Relaxed structures: InGaN2

Biaxial strain was applied to InGaN2 in the (100) plane. Positive strain is tensile. Indices refer to the conventional cell of the ordered crystal (P-4m2). The atoms and the rest of the lattice relaxed, so that the only stress is the imposed one.

InGaN2 (P-4m2), -2% biaxial strain in the (100) plane, relaxed in r2SCAN (VASP):
{"group": "Pmm2", "cell": {"a": 3.278, "b": 3.394, "c": 4.702}, "sites": [["Ga", "1a", 0, 0, 0.0024], ["In", "1d", 0.5, 0.5, 0.5038], ["N", "1b", 0, 0.5, 0.2164], ["N", "1c", 0.5, 0, 0.7774]]}

InGaN2 (P-4m2), -2% biaxial strain in the (100) plane, relaxed in PBEsol (Quantum ESPRESSO):
{"group": "Pmm2", "cell": {"a": 3.272, "b": 3.389, "c": 4.69}, "sites": [["Ga", "1a", 0, 0, 0.0025], ["In", "1d", 0.5, 0.5, 0.5039], ["N", "1b", 0, 0.5, 0.2161], ["N", "1c", 0.5, 0, 0.7776]]}

InGaN2 (P-4m2), -1% biaxial strain in the (100) plane, relaxed in r2SCAN (VASP):
{"group": "Pmm2", "cell": {"a": 3.312, "b": 3.369, "c": 4.75}, "sites": [["Ga", "1a", 0, 0, 0.0011], ["In", "1d", 0.5, 0.5, 0.5018], ["N", "1b", 0, 0.5, 0.2184], ["N", "1c", 0.5, 0, 0.7787]]}

InGaN2 (P-4m2), -1% biaxial strain in the (100) plane, relaxed in PBEsol (Quantum ESPRESSO):
{"group": "Pmm2", "cell": {"a": 3.305, "b": 3.363, "c": 4.738}, "sites": [["Ga", "1a", 0, 0, 0.0011], ["In", "1d", 0.5, 0.5, 0.5018], ["N", "1b", 0, 0.5, 0.2181], ["N", "1c", 0.5, 0, 0.7789]]}

InGaN2 (P-4m2), +1% biaxial strain in the (100) plane, relaxed in r2SCAN (VASP):
{"group": "Pmm2", "cell": {"a": 3.323, "b": 3.378, "c": 4.846}, "sites": [["Ga", "1a", 0, 0, 0.0009], ["In", "1d", 0.5, 0.5, 0.5016], ["N", "1b", 0, 0.5, 0.2193], ["N", "1c", 0.5, 0, 0.7782]]}

InGaN2 (P-4m2), +1% biaxial strain in the (100) plane, relaxed in PBEsol (Quantum ESPRESSO):
{"group": "Pmm2", "cell": {"a": 3.317, "b": 3.372, "c": 4.834}, "sites": [["Ga", "1a", 0, 0, 0.0009], ["In", "1d", 0.5, 0.5, 0.5016], ["N", "1b", 0, 0.5, 0.219], ["N", "1c", 0.5, 0, 0.7784]]}

InGaN2 (P-4m2), +2% biaxial strain in the (100) plane, relaxed in r2SCAN (VASP):
{"group": "Pmm2", "cell": {"a": 3.304, "b": 3.412, "c": 4.894}, "sites": [["Ga", "1a", 0, 0, 0.0015], ["In", "1d", 0.5, 0.5, 0.503], ["N", "1b", 0, 0.5, 0.2186], ["N", "1c", 0.5, 0, 0.7769]]}

InGaN2 (P-4m2), +2% biaxial strain in the (100) plane, relaxed in PBEsol (Quantum ESPRESSO):
{"group": "Pmm2", "cell": {"a": 3.297, "b": 3.405, "c": 4.882}, "sites": [["Ga", "1a", 0, 0, 0.0017], ["In", "1d", 0.5, 0.5, 0.503], ["N", "1b", 0, 0.5, 0.2183], ["N", "1c", 0.5, 0, 0.777]]}

InGaN2 (P-4m2), +2% biaxial strain in the (100) plane, other dimensions held, relaxed in r2SCAN (VASP):
{"group": "Pmm2", "cell": {"a": 3.345, "b": 3.412, "c": 4.894}, "sites": [["Ga", "1a", 0, 0, 0.0009], ["In", "1d", 0.5, 0.5, 0.5018], ["N", "1b", 0, 0.5, 0.2196], ["N", "1c", 0.5, 0, 0.7777]]}

InGaN2 (P-4m2), +2% biaxial strain in the (100) plane, other dimensions held, relaxed in PBEsol (Quantum ESPRESSO):
{"group": "Pmm2", "cell": {"a": 3.339, "b": 3.405, "c": 4.882}, "sites": [["Ga", "1a", 0, 0, 0.0009], ["In", "1d", 0.5, 0.5, 0.5018], ["N", "1b", 0, 0.5, 0.2194], ["N", "1c", 0.5, 0, 0.7779]]}
